Relaxed structures: CaTl2I4

In CaTl2I4, every Tl atom was replaced by Na, K or In. Each began in the structure of CaTl2I4, and the atoms and the lattice relaxed within its symmetry.

CaTl2I4 (C2/m), relaxed in PBEsol (VASP):
{"group": "C2/m", "cell": {"a": 15.123, "b": 4.479, "c": 9.675, "beta": 121.71}, "sites": [["Ca", "2a", 0, 0, 0], ["I", "4i", 0.0587, 0, 0.3557], ["I", "4i", 0.1631, 0.5, 0.0755], ["Tl", "4i", 0.1265, 0.5, 0.6924]]}

CaTl2I4 (C2/m), relaxed in r2SCAN (VASP):
{"group": "C2/m", "cell": {"a": 15.379, "b": 4.579, "c": 9.873, "beta": 121.44}, "sites": [["Ca", "2a", 0, 0, 0], ["I", "4i", 0.0579, 0, 0.3525], ["I", "4i", 0.1612, 0.5, 0.0747], ["Tl", "4i", 0.1277, 0.5, 0.6921]]}

CaTl2I4 (C2/m), relaxed in LDA (SIESTA):
{"group": "C2/m", "cell": {"a": 14.224, "b": 4.456, "c": 9.486, "beta": 120.57}, "sites": [["Ca", "2a", 0, 0, 0], ["I", "4i", 0.07, 0, 0.3601], ["I", "4i", 0.1659, 0.5, 0.0696], ["Tl", "4i", 0.1284, 0.5, 0.6827]]}

CaNa2I4 (C2/m), unstable to distortion according to a learned potential, relaxed in r2SCAN (VASP):
{"group": "C2/m", "cell": {"a": 15.074, "b": 4.433, "c": 9.803, "beta": 125.27}, "sites": [["Ca", "2a", 0, 0, 0], ["I", "4i", 0.0519, 0, 0.3548], ["I", "4i", 0.1784, 0.5, 0.1055], ["Na", "4i", 0.1229, 0.5, 0.7212]]}

CaK2I4 (C2/m), relaxed in PBEsol (VASP):
{"group": "C2/m", "cell": {"a": 15.022, "b": 4.534, "c": 9.646, "beta": 119.85}, "sites": [["Ca", "2a", 0, 0, 0], ["I", "4i", 0.0575, 0, 0.3526], ["I", "4i", 0.1605, 0.5, 0.0701], ["K", "4i", 0.1426, 0.5, 0.6814]]}

CaIn2I4 (C2/m), relaxed in r2SCAN (VASP):
{"group": "C2/m", "cell": {"a": 15.352, "b": 4.625, "c": 10.338, "beta": 126.93}, "sites": [["Ca", "2a", 0, 0, 0], ["I", "4i", 0.0818, 0, 0.3574], ["I", "4i", 0.1657, 0.5, 0.0738], ["In", "4i", 0.0884, 0.5, 0.7006]]}

CaIn2I4 (C2/m), relaxed in LDA (SIESTA):
{"group": "C2/m", "cell": {"a": 14.352, "b": 4.495, "c": 9.688, "beta": 125.85}, "sites": [["Ca", "2a", 0, 0, 0], ["I", "4i", 0.0891, 0, 0.3707], ["I", "4i", 0.1721, 0.5, 0.0813], ["In", "4i", 0.0985, 0.5, 0.6942]]}

CaK2I4 (C2/m), held on the lattice of CaTl2I4, relaxed in PBEsol (VASP):
{"group": "C2/m", "cell": {"a": 15.123, "b": 4.479, "c": 9.674, "beta": 121.72}, "sites": [["Ca", "2a", 0, 0, 0], ["I", "4i", 0.0597, 0, 0.3555], ["I", "4i", 0.1616, 0.5, 0.0723], ["K", "4i", 0.1397, 0.5, 0.6833]]}

CaK2I4 (C2/m), held on the lattice of CaTl2I4, relaxed in r2SCAN (VASP):
{"group": "C2/m", "cell": {"a": 15.382, "b": 4.579, "c": 9.873, "beta": 121.42}, "sites": [["Ca", "2a", 0, 0, 0], ["I", "4i", 0.0582, 0, 0.3532], ["I", "4i", 0.1609, 0.5, 0.0738], ["K", "4i", 0.14, 0.5, 0.6835]]}
